Relaxed structures: InF3

Biaxial strain was applied to InF3 in the (001) plane. Positive strain is tensile. The atoms and the rest of the lattice relaxed, so that the only stress is the imposed one.

InF3 (Pm-3m), unstable to distortion according to a learned potential, relaxed in r2SCAN (VASP):
{"group": "Pm-3m", "cell": {"a": 4.144}, "sites": [["F", "3d", 0, 0, 0.5], ["In", "1a", 0, 0, 0]]}

InF3 (Pm-3m), unstable to distortion according to a learned potential, relaxed in LDA (Quantum ESPRESSO):
{"group": "Pm-3m", "cell": {"a": 4.079}, "sites": [["F", "3d", 0, 0, 0.5], ["In", "1a", 0, 0, 0]]}

InF3 (Pm-3m), -1.2% biaxial strain in the (001) plane, relaxed in r2SCAN (VASP):
{"group": "P4/mmm", "cell": {"a": 4.095, "c": 4.155}, "sites": [["F", "1b", 0, 0, 0.5], ["F", "2f", 0, 0.5, 0], ["In", "1a", 0, 0, 0]]}

InF3 (Pm-3m), -1.2% biaxial strain in the (001) plane, relaxed in PBEsol (GPAW):
{"group": "P4/mmm", "cell": {"a": 4.086, "c": 4.146}, "sites": [["F", "1b", 0, 0, 0.5], ["F", "2f", 0, 0.5, 0], ["In", "1a", 0, 0, 0]]}

InF3 (Pm-3m), -1.2% biaxial strain in the (001) plane, relaxed in LDA (SIESTA):
{"group": "P4/mmm", "cell": {"a": 4.063, "c": 4.121}, "sites": [["F", "1b", 0, 0, 0.5], ["F", "2f", 0, 0.5, 0], ["In", "1a", 0, 0, 0]]}

InF3 (Pm-3m), -2.4% biaxial strain in the (001) plane, relaxed in r2SCAN (VASP):
{"group": "P4/mmm", "cell": {"a": 4.045, "c": 4.166}, "sites": [["F", "1b", 0, 0, 0.5], ["F", "2f", 0, 0.5, 0], ["In", "1a", 0, 0, 0]]}

InF3 (Pm-3m), -2.4% biaxial strain in the (001) plane, relaxed in PBEsol (GPAW):
{"group": "P4/mmm", "cell": {"a": 4.036, "c": 4.157}, "sites": [["F", "1b", 0, 0, 0.5], ["F", "2f", 0, 0.5, 0], ["In", "1a", 0, 0, 0]]}

InF3 (Pm-3m), -2.4% biaxial strain in the (001) plane, relaxed in LDA (SIESTA):
{"group": "P4/mmm", "cell": {"a": 4.013, "c": 4.131}, "sites": [["F", "1b", 0, 0, 0.5], ["F", "2f", 0, 0.5, 0], ["In", "1a", 0, 0, 0]]}

InF3 (Pm-3m), -3.6% biaxial strain in the (001) plane, relaxed in r2SCAN (VASP):
{"group": "P4/mmm", "cell": {"a": 3.995, "c": 4.178}, "sites": [["F", "1b", 0, 0, 0.5], ["F", "2f", 0, 0.5, 0], ["In", "1a", 0, 0, 0]]}

InF3 (Pm-3m), -3.6% biaxial strain in the (001) plane, relaxed in PBEsol (GPAW):
{"group": "P4/mmm", "cell": {"a": 3.987, "c": 4.169}, "sites": [["F", "1b", 0, 0, 0.5], ["F", "2f", 0, 0.5, 0], ["In", "1a", 0, 0, 0]]}

InF3 (Pm-3m), -3.6% biaxial strain in the (001) plane, relaxed in LDA (Quantum ESPRESSO):
{"group": "P4/mmm", "cell": {"a": 3.932, "c": 4.114}, "sites": [["F", "1b", 0, 0, 0.5], ["F", "2f", 0, 0.5, 0], ["In", "1a", 0, 0, 0]]}

InF3 (Pm-3m), -3.6% biaxial strain in the (001) plane, other dimensions held, relaxed in r2SCAN (VASP):
{"group": "P4/mmm", "cell": {"a": 3.995, "c": 4.144}, "sites": [["F", "1b", 0, 0, 0.5], ["F", "2f", 0, 0.5, 0], ["In", "1a", 0, 0, 0]]}

InF3 (Pm-3m), -3.6% biaxial strain in the (001) plane, other dimensions held, relaxed in PBEsol (GPAW):
{"group": "P4/mmm", "cell": {"a": 3.987, "c": 4.136}, "sites": [["F", "1b", 0, 0, 0.5], ["F", "2f", 0, 0.5, 0], ["In", "1a", 0, 0, 0]]}

InF3 (Pm-3m), -3.6% biaxial strain in the (001) plane, other dimensions held, relaxed in LDA (SIESTA):
{"group": "P4/mmm", "cell": {"a": 3.964, "c": 4.112}, "sites": [["F", "1b", 0, 0, 0.5], ["F", "2f", 0, 0.5, 0], ["In", "1a", 0, 0, 0]]}
